Relaxed structures: MgSe

In MgSe, a fraction x of the Mg atoms was replaced by Cd. Every composition used one cell of 8 atoms with 4 of these sites, and the atoms and the lattice relaxed.

MgSe (F-43m), relaxed in optB88-vdW (SIESTA):
{"group": "F-43m", "cell": {"a": 6.006}, "sites": [["Mg", "4a", 0, 0, 0], ["Se", "4c", 0.25, 0.25, 0.25]]}

MgCdSe2 (P-4m2), relaxed in optB88-vdW (SIESTA):
{"group": "P-4m2", "cell": {"a": 4.321, "c": 6.069}, "sites": [["Cd", "1a", 0, 0, 0], ["Mg", "1c", 0.5, 0.5, 0.5], ["Se", "2g", 0, 0.5, 0.7377]]}

CdSe (F-43m), relaxed in optB88-vdW (SIESTA):
{"group": "F-43m", "cell": {"a": 6.189}, "sites": [["Cd", "4a", 0, 0, 0], ["Se", "4c", 0.25, 0.25, 0.25]]}
